Relaxed structures: LaNi2P2

In LaNi2P2, every La atom was replaced by Ca or Y. Each began in the structure of LaNi2P2, and the atoms and the lattice relaxed within its symmetry.

YNi2P2 (I4/mmm), relaxed in LDA (Quantum ESPRESSO):
{"group": "I4/mmm", "cell": {"a": 3.799, "c": 9.226}, "sites": [["Ni", "4d", 0, 0.5, 0.25], ["P", "4e", 0, 0, 0.3762], ["Y", "2a", 0, 0, 0]]}

CaNi2P2 (I4/mmm), held on the lattice of LaNi2P2, relaxed in LDA (Quantum ESPRESSO):
{"group": "I4/mmm", "cell": {"a": 3.933, "c": 9.441}, "sites": [["Ca", "2a", 0, 0, 0], ["Ni", "4d", 0, 0.5, 0.25], ["P", "4e", 0, 0, 0.3716]]}
